Relaxed structures: NbWO4

One point defect at a time was put into NbWO4: O vacancy (next to 3 Nb); O vacancy (next to 3 W); Nb vacancy. The perfect cell has 24 atoms. Its lattice was held, and the atoms relaxed.

A neutral O vacancy (next to 3 Nb) in NbWO4 (P-6m2), 24-atom cell, relaxed in PBE+D3(BJ):
{"group": "P3m1", "cell": {"a": 5.783, "c": 9.858}, "sites": [["Nb", "1c", "2/3", "1/3", 0.5006], ["Nb", "3d", 0.1687, 0.3373, 0.4975], ["O", "1a", 0, 0, 0.616], ["O", "1c", "2/3", "1/3", 0.1247], ["O", "1c", "2/3", "1/3", 0.8787], ["O", "3d", 0.0044, 0.5022, 0.376], ["O", "3d", 0.1655, 0.3311, 0.125], ["O", "3d", 0.167, 0.334, 0.8785], ["O", "3d", 0.5014, 0.0027, 0.6216], ["W", "1a", 0, 0, 0.0005], ["W", "3d", 0.5001, 0.0002, 0.0017]]}

A neutral Nb vacancy in NbWO4 (P-6m2), 24-atom cell, relaxed in PBE+D3(BJ):
23
Lattice="5.7828 0 0 -2.8914 5.008 0 0 0 9.858" pbc="T T T"
W 5.648 0.069 0
W 1.307 2.573 0
W 4.2 2.57 0
O -0.137 1.738 1.207
O 2.75 1.734 1.204
O -1.577 4.24 1.204
O 1.308 4.248 1.204
O 0.187 0.014 3.834
O 3.995 2.335 3.834
O 1.212 2.887 3.835
O 2.761 0.076 3.936
Nb 2.151 1.744 4.928
Nb -1.272 3.722 4.927
Nb 1.62 4.777 4.926
O 2.761 3.415 5.917
O 1.213 0.607 6.025
O 3.99 1.147 6.025
O 0.182 3.48 6.024
O 2.75 1.741 8.649
O -1.583 4.236 8.649
O 1.314 4.244 8.649
O -0.137 1.738 8.65
W 2.755 0.068 9.851
